Relaxed structures: La2CF

Superlattices of La2CF and Y2CF were built with (0001) interfaces. Each has n planes of La and then n of Y, and n was varied. Each stands free: its atoms and lattice relaxed, so the two kinds of layer share one in-plane lattice. The two pure crystals are given unstrained, in the same structure.

LaYCF (R-3m), 4 + 4 superlattice, unstable to distortion according to a learned potential, relaxed in PBEsol (Quantum ESPRESSO):
{"group": "R-3m", "cell": {"a": 3.622, "c": 73.249}, "sites": [["C", "6c", 0, 0, 0.1223], ["C", "6c", 0, 0, 0.372], ["F", "3a", 0, 0, 0], ["F", "3b", 0, 0, 0.5], ["F", "6c", 0, 0, 0.2578], ["La", "6c", 0, 0, 0.1911], ["La", "6c", 0, 0, 0.4359], ["Y", "6c", 0, 0, 0.0564], ["Y", "6c", 0, 0, 0.312]]}
